Relaxed structures: CdZn4Se4Te

Hydrostatic pressure was applied to CdZn4Se4Te. The atoms and the lattice relaxed at each pressure.

CdZn4Se4Te (Imm2), relaxed in r2SCAN+rVV10:
{"group": "Imm2", "cell": {"a": 4.099, "b": 4.119, "c": 29.173}, "sites": [["Cd", "2a", 0, 0, 0.1936], ["Se", "2b", 0, 0.5, 0.1377], ["Se", "2b", 0, 0.5, 0.3586], ["Se", "2b", 0, 0.5, 0.5448], ["Se", "2b", 0, 0.5, 0.9518], ["Te", "2b", 0, 0.5, 0.7575], ["Zn", "2a", 0, 0, 0.4051], ["Zn", "2a", 0, 0, 0.5912], ["Zn", "2a", 0, 0, 0.8115], ["Zn", "2a", 0, 0, 0.9981]]}

CdZn4Se4Te (Imm2), at 0.5 GPa, relaxed in HSE06:
{"group": "Imm2", "cell": {"a": 4.127, "b": 4.146, "c": 29.387}, "sites": [["Cd", "2b", 0, 0.5, 0.1937], ["Se", "2a", 0, 0, 0.1384], ["Se", "2a", 0, 0, 0.3582], ["Se", "2a", 0, 0, 0.5451], ["Se", "2a", 0, 0, 0.9517], ["Te", "2a", 0, 0, 0.757], ["Zn", "2b", 0, 0.5, 0.4049], ["Zn", "2b", 0, 0.5, 0.5917], ["Zn", "2b", 0, 0.5, 0.811], ["Zn", "2b", 0, 0.5, 0.9983]]}

CdZn4Se4Te (Imm2), at 0.5 GPa, relaxed in PBEsol:
{"group": "Imm2", "cell": {"a": 4.081, "b": 4.1, "c": 29.025}, "sites": [["Cd", "2b", 0, 0.5, 0.1937], ["Se", "2a", 0, 0, 0.138], ["Se", "2a", 0, 0, 0.3584], ["Se", "2a", 0, 0, 0.545], ["Se", "2a", 0, 0, 0.9517], ["Te", "2a", 0, 0, 0.7573], ["Zn", "2b", 0, 0.5, 0.405], ["Zn", "2b", 0, 0.5, 0.5915], ["Zn", "2b", 0, 0.5, 0.8113], ["Zn", "2b", 0, 0.5, 0.9982]]}

CdZn4Se4Te (Imm2), at 0.5 GPa, relaxed in r2SCAN:
{"group": "Imm2", "cell": {"a": 4.107, "b": 4.127, "c": 29.235}, "sites": [["Cd", "2b", 0, 0.5, 0.1936], ["Se", "2a", 0, 0, 0.1377], ["Se", "2a", 0, 0, 0.3586], ["Se", "2a", 0, 0, 0.5448], ["Se", "2a", 0, 0, 0.9518], ["Te", "2a", 0, 0, 0.7575], ["Zn", "2b", 0, 0.5, 0.4051], ["Zn", "2b", 0, 0.5, 0.5912], ["Zn", "2b", 0, 0.5, 0.8115], ["Zn", "2b", 0, 0.5, 0.9981]]}

CdZn4Se4Te (Imm2), at 0.5 GPa, relaxed in r2SCAN+rVV10:
{"group": "Imm2", "cell": {"a": 4.088, "b": 4.108, "c": 29.097}, "sites": [["Cd", "2a", 0, 0, 0.1936], ["Se", "2b", 0, 0.5, 0.1376], ["Se", "2b", 0, 0.5, 0.3587], ["Se", "2b", 0, 0.5, 0.5448], ["Se", "2b", 0, 0.5, 0.9518], ["Te", "2b", 0, 0.5, 0.7575], ["Zn", "2a", 0, 0, 0.4051], ["Zn", "2a", 0, 0, 0.5912], ["Zn", "2a", 0, 0, 0.8116], ["Zn", "2a", 0, 0, 0.9981]]}

CdZn4Se4Te (Imm2), at 1 GPa, relaxed in HSE06:
{"group": "Imm2", "cell": {"a": 4.115, "b": 4.134, "c": 29.306}, "sites": [["Cd", "2a", 0, 0, 0.1937], ["Se", "2b", 0, 0.5, 0.1383], ["Se", "2b", 0, 0.5, 0.3582], ["Se", "2b", 0, 0.5, 0.5451], ["Se", "2b", 0, 0.5, 0.9517], ["Te", "2b", 0, 0.5, 0.757], ["Zn", "2a", 0, 0, 0.4049], ["Zn", "2a", 0, 0, 0.5917], ["Zn", "2a", 0, 0, 0.8111], ["Zn", "2a", 0, 0, 0.9983]]}

CdZn4Se4Te (Imm2), at 1 GPa, relaxed in PBEsol:
{"group": "Imm2", "cell": {"a": 4.07, "b": 4.089, "c": 28.948}, "sites": [["Cd", "2a", 0, 0, 0.1937], ["Se", "2b", 0, 0.5, 0.138], ["Se", "2b", 0, 0.5, 0.3584], ["Se", "2b", 0, 0.5, 0.545], ["Se", "2b", 0, 0.5, 0.9517], ["Te", "2b", 0, 0.5, 0.7573], ["Zn", "2a", 0, 0, 0.405], ["Zn", "2a", 0, 0, 0.5914], ["Zn", "2a", 0, 0, 0.8113], ["Zn", "2a", 0, 0, 0.9982]]}

CdZn4Se4Te (Imm2), at 1 GPa, relaxed in r2SCAN:
{"group": "Imm2", "cell": {"a": 4.095, "b": 4.116, "c": 29.158}, "sites": [["Cd", "2a", 0, 0, 0.1936], ["Se", "2b", 0, 0.5, 0.1377], ["Se", "2b", 0, 0.5, 0.3586], ["Se", "2b", 0, 0.5, 0.5448], ["Se", "2b", 0, 0.5, 0.9518], ["Te", "2b", 0, 0.5, 0.7575], ["Zn", "2a", 0, 0, 0.4051], ["Zn", "2a", 0, 0, 0.5912], ["Zn", "2a", 0, 0, 0.8115], ["Zn", "2a", 0, 0, 0.9981]]}

CdZn4Se4Te (Imm2), at 1 GPa, relaxed in r2SCAN+rVV10:
{"group": "Imm2", "cell": {"a": 4.077, "b": 4.098, "c": 29.023}, "sites": [["Cd", "2b", 0, 0.5, 0.1936], ["Se", "2a", 0, 0, 0.1376], ["Se", "2a", 0, 0, 0.3587], ["Se", "2a", 0, 0, 0.5448], ["Se", "2a", 0, 0, 0.9518], ["Te", "2a", 0, 0, 0.7575], ["Zn", "2b", 0, 0.5, 0.4051], ["Zn", "2b", 0, 0.5, 0.5912], ["Zn", "2b", 0, 0.5, 0.8116], ["Zn", "2b", 0, 0.5, 0.9981]]}

CdZn4Se4Te (Imm2), at 1.5 GPa, relaxed in HSE06:
{"group": "Imm2", "cell": {"a": 4.104, "b": 4.123, "c": 29.228}, "sites": [["Cd", "2b", 0, 0.5, 0.1937], ["Se", "2a", 0, 0, 0.1383], ["Se", "2a", 0, 0, 0.3583], ["Se", "2a", 0, 0, 0.5451], ["Se", "2a", 0, 0, 0.9517], ["Te", "2a", 0, 0, 0.757], ["Zn", "2b", 0, 0.5, 0.4049], ["Zn", "2b", 0, 0.5, 0.5916], ["Zn", "2b", 0, 0.5, 0.8111], ["Zn", "2b", 0, 0.5, 0.9983]]}

CdZn4Se4Te (Imm2), at 1.5 GPa, relaxed in PBEsol:
{"group": "Imm2", "cell": {"a": 4.059, "b": 4.079, "c": 28.873}, "sites": [["Cd", "2b", 0, 0.5, 0.1936], ["Se", "2a", 0, 0, 0.1379], ["Se", "2a", 0, 0, 0.3584], ["Se", "2a", 0, 0, 0.545], ["Se", "2a", 0, 0, 0.9518], ["Te", "2a", 0, 0, 0.7573], ["Zn", "2b", 0, 0.5, 0.405], ["Zn", "2b", 0, 0.5, 0.5914], ["Zn", "2b", 0, 0.5, 0.8114], ["Zn", "2b", 0, 0.5, 0.9982]]}

CdZn4Se4Te (Imm2), at 1.5 GPa, relaxed in r2SCAN:
{"group": "Imm2", "cell": {"a": 4.085, "b": 4.105, "c": 29.083}, "sites": [["Cd", "2a", 0, 0, 0.1936], ["Se", "2b", 0, 0.5, 0.1376], ["Se", "2b", 0, 0.5, 0.3587], ["Se", "2b", 0, 0.5, 0.5448], ["Se", "2b", 0, 0.5, 0.9518], ["Te", "2b", 0, 0.5, 0.7575], ["Zn", "2a", 0, 0, 0.4051], ["Zn", "2a", 0, 0, 0.5912], ["Zn", "2a", 0, 0, 0.8116], ["Zn", "2a", 0, 0, 0.9981]]}

CdZn4Se4Te (Imm2), at 1.5 GPa, relaxed in r2SCAN+rVV10:
{"group": "Imm2", "cell": {"a": 4.067, "b": 4.088, "c": 28.951}, "sites": [["Cd", "2b", 0, 0.5, 0.1936], ["Se", "2a", 0, 0, 0.1376], ["Se", "2a", 0, 0, 0.3587], ["Se", "2a", 0, 0, 0.5448], ["Se", "2a", 0, 0, 0.9518], ["Te", "2a", 0, 0, 0.7576], ["Zn", "2b", 0, 0.5, 0.4051], ["Zn", "2b", 0, 0.5, 0.5911], ["Zn", "2b", 0, 0.5, 0.8116], ["Zn", "2b", 0, 0.5, 0.9981]]}

CdZn4Se4Te (Imm2), at 2 GPa, relaxed in HSE06:
{"group": "Imm2", "cell": {"a": 4.093, "b": 4.112, "c": 29.153}, "sites": [["Cd", "2b", 0, 0.5, 0.1937], ["Se", "2a", 0, 0, 0.1383], ["Se", "2a", 0, 0, 0.3583], ["Se", "2a", 0, 0, 0.5451], ["Se", "2a", 0, 0, 0.9517], ["Te", "2a", 0, 0, 0.757], ["Zn", "2b", 0, 0.5, 0.4049], ["Zn", "2b", 0, 0.5, 0.5916], ["Zn", "2b", 0, 0.5, 0.8111], ["Zn", "2b", 0, 0.5, 0.9982]]}

CdZn4Se4Te (Imm2), at 2 GPa, relaxed in PBEsol:
{"group": "Imm2", "cell": {"a": 4.049, "b": 4.069, "c": 28.802}, "sites": [["Cd", "2b", 0, 0.5, 0.1936], ["Se", "2a", 0, 0, 0.1379], ["Se", "2a", 0, 0, 0.3585], ["Se", "2a", 0, 0, 0.545], ["Se", "2a", 0, 0, 0.9518], ["Te", "2a", 0, 0, 0.7574], ["Zn", "2b", 0, 0.5, 0.405], ["Zn", "2b", 0, 0.5, 0.5914], ["Zn", "2b", 0, 0.5, 0.8114], ["Zn", "2b", 0, 0.5, 0.9982]]}

CdZn4Se4Te (Imm2), at 2 GPa, relaxed in r2SCAN:
{"group": "Imm2", "cell": {"a": 4.074, "b": 4.095, "c": 29.011}, "sites": [["Cd", "2b", 0, 0.5, 0.1936], ["Se", "2a", 0, 0, 0.1376], ["Se", "2a", 0, 0, 0.3587], ["Se", "2a", 0, 0, 0.5448], ["Se", "2a", 0, 0, 0.9518], ["Te", "2a", 0, 0, 0.7576], ["Zn", "2b", 0, 0.5, 0.4051], ["Zn", "2b", 0, 0.5, 0.5912], ["Zn", "2b", 0, 0.5, 0.8116], ["Zn", "2b", 0, 0.5, 0.9981]]}

CdZn4Se4Te (Imm2), at 2 GPa, relaxed in r2SCAN+rVV10:
{"group": "Imm2", "cell": {"a": 4.057, "b": 4.078, "c": 28.882}, "sites": [["Cd", "2a", 0, 0, 0.1935], ["Se", "2b", 0, 0.5, 0.1376], ["Se", "2b", 0, 0.5, 0.3587], ["Se", "2b", 0, 0.5, 0.5448], ["Se", "2b", 0, 0.5, 0.9518], ["Te", "2b", 0, 0.5, 0.7576], ["Zn", "2a", 0, 0, 0.4051], ["Zn", "2a", 0, 0, 0.5911], ["Zn", "2a", 0, 0, 0.8117], ["Zn", "2a", 0, 0, 0.9981]]}
